Relaxed structures: Ta4Ru3Co

In Ta4Ru3Co, every Ta atom was replaced by Mo or W. Each began in the structure of Ta4Ru3Co, and the atoms and the lattice relaxed within its symmetry.

Ta4Ru3Co (I4/mmm), spin-polarized, unstable to distortion according to a learned potential, relaxed in PBEsol (VASP):
{"group": "I4/mmm", "cell": {"a": 4.258, "c": 13.35}, "sites": [["Co", "2a", 0, 0, 0], ["Ru", "2b", 0, 0, 0.5], ["Ru", "4e", 0, 0, 0.2506], ["Ta", "8g", 0, 0.5, 0.1231]]}

Mo4Ru3Co (I4/mmm), relaxed in PBEsol (VASP):
{"group": "I4/mmm", "cell": {"a": 3.838, "c": 15.103}, "sites": [["Co", "2a", 0, 0, 0], ["Mo", "8g", 0, 0.5, 0.1219], ["Ru", "2b", 0, 0, 0.5], ["Ru", "4e", 0, 0, 0.2504]]}

W4Ru3Co (I4/mmm), relaxed in PBEsol (VASP):
{"group": "I4/mmm", "cell": {"a": 3.876, "c": 15.052}, "sites": [["Co", "2a", 0, 0, 0], ["Ru", "2b", 0, 0, 0.5], ["Ru", "4e", 0, 0, 0.2503], ["W", "8g", 0, 0.5, 0.1224]]}

W4Ru3Co (I4/mmm), held on the lattice of Ta4Ru3Co, spin-polarized, relaxed in r2SCAN (VASP):
{"group": "I4/mmm", "cell": {"a": 4.333, "c": 13.216}, "sites": [["Co", "2a", 0, 0, 0], ["Ru", "2b", 0, 0, 0.5], ["Ru", "4e", 0, 0, 0.2289], ["W", "8g", 0, 0.5, 0.1228]]}

W4Ru3Co (I4/mmm), held on the lattice of Ta4Ru3Co, spin-polarized, relaxed in PBEsol (VASP):
{"group": "I4/mmm", "cell": {"a": 4.258, "c": 13.349}, "sites": [["Co", "2a", 0, 0, 0], ["Ru", "2b", 0, 0, 0.5], ["Ru", "4e", 0, 0, 0.2427], ["W", "8g", 0, 0.5, 0.1223]]}
